Relaxed structures: ScBN2

Films of ScBN2 were cut with (001), (100) or (110) faces. Each has the bulk's composition, and bare surfaces. Indices refer to the conventional cell of the ordered crystal (C2/m). The in-plane lattice was held at the bulk's, and all atoms relaxed.

ScBN2 (C2/m), relaxed in PBE (GPAW):
{"group": "C2/m", "cell": {"a": 11.176, "b": 2.7, "c": 5.488, "beta": 115.72}, "sites": [["B", "4i", 0.1319, 0, 0.2151], ["N", "4i", 0.0385, 0, 0.3265], ["N", "4i", 0.1917, 0.5, 0.1755], ["Sc", "4i", 0.123, 0.5, 0.7037]]}

The (001) surface of ScBN2 (C2/m), 9.9 Å film, relaxed in PBE (GPAW):
16
Lattice="5.7489 -0.0022 0 -0.6328 2.6244 0 0 0 21.1881" pbc="T T F"
N 3.868 0.933 6.705
B 4.3 2.425 6.757
N 0.526 0.127 7.149
Sc 1.896 1.846 7.306
N 1.955 0.471 9.092
Sc -0.064 1.373 9.073
B 3.247 0.783 9.611
N 3.685 2.277 9.735
N 0.308 1.463 11.453
B 1.379 0.332 11.577
N 2.67 0.644 12.096
Sc 4.056 2.367 12.115
Sc 2.096 1.894 13.882
N 4.099 0.989 14.039
B -0.308 1.314 14.431
N 0.758 0.183 14.483

The (100) surface of ScBN2 (C2/m), 10.1 Å film, relaxed in PBE (GPAW):
16
Lattice="2.6996 0 0 0 5.4885 0 0 0 21.9157" pbc="T T F"
N 0 2.356 6.56
B 1.35 2.971 6.9
Sc 0 0.445 7.353
N 1.35 4.207 7.703
N 1.35 0.754 8.99
Sc 0 4.535 9.576
B 1.35 1.861 9.874
N 0 2.427 10.394
N 1.35 4.826 11.522
B 0 5.391 12.042
Sc 1.35 2.718 12.34
N 0 1.01 12.925
N 0 3.046 14.213
Sc 1.35 1.319 14.563
B 0 4.282 15.015
N 1.35 4.897 15.356

The (110) surface of ScBN2 (C2/m), 7.8 Å film, relaxed in PBE (GPAW):
24
Lattice="5.4885 -0.0041 0 -2.4214 5.2141 0 0 0 20.6277" pbc="T T F"
N 3.009 0.551 6.273
B 1.317 4.914 6.985
Sc -1.321 5.059 6.997
Sc 3.032 2.13 7.743
N 2.264 4.263 7.753
N -0.623 3.448 8.019
N 1.06 1.447 8.296
B 0.234 2.553 8.856
B 2.165 4.913 9.178
N 3.688 0.82 9.259
Sc -0.571 5.049 9.804
N 0.182 2.962 10.315
N 2.884 4.336 10.312
Sc 3.636 2.249 10.824
N 1.799 1.264 11.369
B 0.901 2.386 11.45
B 2.832 4.745 11.772
N 4.427 0.637 12.331
N 3.689 3.85 12.609
N 0.802 3.036 12.875
Sc 0.033 5.168 12.884
Sc 4.387 2.239 13.631
B 1.748 2.384 13.642
N 2.477 1.533 14.355
